Relaxed structures: Mg2TlAlCl8

Hydrostatic pressure was applied to Mg2TlAlCl8. The atoms and the lattice relaxed at each pressure.

Mg2TlAlCl8 (Cmmm), at 0.5 GPa, relaxed in PBEsol (VASP):
{"group": "Cmmm", "cell": {"a": 8.148, "b": 8.72, "c": 8.033}, "sites": [["Al", "2d", 0, 0, 0.5], ["Cl", "4i", 0, 0.3295, 0], ["Cl", "4j", 0, 0.2845, 0.5], ["Cl", "8o", 0.2009, 0, 0.3009], ["Mg", "4l", 0, 0.5, 0.2506], ["Tl", "2a", 0, 0, 0]]}

Mg2TlAlCl8 (Cmmm), at 1 GPa, relaxed in PBEsol (VASP):
{"group": "Cmmm", "cell": {"a": 8.118, "b": 8.68, "c": 8.008}, "sites": [["Al", "2d", 0, 0, 0.5], ["Cl", "4i", 0, 0.3292, 0], ["Cl", "4j", 0, 0.2847, 0.5], ["Cl", "8o", 0.2012, 0, 0.3006], ["Mg", "4l", 0, 0.5, 0.2508], ["Tl", "2a", 0, 0, 0]]}

Mg2TlAlCl8 (Cmmm), at 1.5 GPa, relaxed in PBEsol (VASP):
{"group": "Cmmm", "cell": {"a": 8.087, "b": 8.646, "c": 7.986}, "sites": [["Al", "2d", 0, 0, 0.5], ["Cl", "4i", 0, 0.329, 0], ["Cl", "4j", 0, 0.2847, 0.5], ["Cl", "8o", 0.2015, 0, 0.3002], ["Mg", "4l", 0, 0.5, 0.2509], ["Tl", "2a", 0, 0, 0]]}

Mg2TlAlCl8 (Cmmm), at 2 GPa, relaxed in PBEsol (VASP):
{"group": "Cmmm", "cell": {"a": 8.063, "b": 8.608, "c": 7.96}, "sites": [["Al", "2d", 0, 0, 0.5], ["Cl", "4i", 0, 0.3288, 0], ["Cl", "4j", 0, 0.285, 0.5], ["Cl", "8o", 0.2017, 0, 0.3], ["Mg", "4l", 0, 0.5, 0.2511], ["Tl", "2a", 0, 0, 0]]}
